Computed properties of CuRh4Ti5 (P4/mmm)

CuRh4Ti5 was built from RuRh4Al5 (P4/mmm) by replacing Al by Ti, then replacing Ru by Cu.

How was it computed?
The DFT code relaxed the cell in r2SCAN, with the DFT code's soft PAW datasets, plane waves to 500 eV, Gaussian smearing of 0.1 eV. A copy was also relaxed with the machine-learned potential PET-OMat-S.

Computing times, on virtual CPUs of a shared Intel Xeon server
Method | k-points | One run
r2SCAN | 10×10×2 | 1.9 min on 1 CPU
r2SCAN+rVV10 | 10×10×2 | 74 s on 1 CPU
PET-OMat-S | n/a | under 1 s on 1 CPU
One run is the wall time to compute the 10-atom cell from scratch, at fixed geometry with those k-points, plus any analysis of its bands, orbitals and charges, which differs between methods.

A machine-learned potential finds that this structure, once disturbed, distorts and gains at least 15 meV per atom. The density of states is a broadened average over interpolated bands, and can be 20% or more from the value at the Fermi level itself.

Where are the atoms?
The crystal is tetragonal (P4/mmm). Its primitive cell in POSCAR format:
CuRh4Ti5
1.0
3.1008 0 0
0 3.1008 0
0 0 15.2324
Ti Cu Rh
5 1 4
Direct
0.5 0.5 0.5
0.5 0.5 0.0979
0.5 0.5 0.9021
0.5 0.5 0.299
0.5 0.5 0.701
0 0 0
0 0 0.2003
0 0 0.7997
0 0 0.4007
0 0 0.5993

What is known of its stability?
At 0 K, r2SCAN finds no imaginary vibration at the zone centre, though PBEsol in a DFT program finds it unstable against strain.

What does the calculation predict?
Property | r2SCAN | PET-OMat-S
Formation energy (eV/atom) | −0.649 | −0.598
Volume per atom (Å³) | 14.65 | 14.89
Density of states at E_F (states/eV per atom) | 1.07 | n/a
Highest phonon at Γ (cm⁻¹) | 272 | 261

It has no band gap in r2SCAN, and the states at the Fermi level are mainly Ti d and Rh d.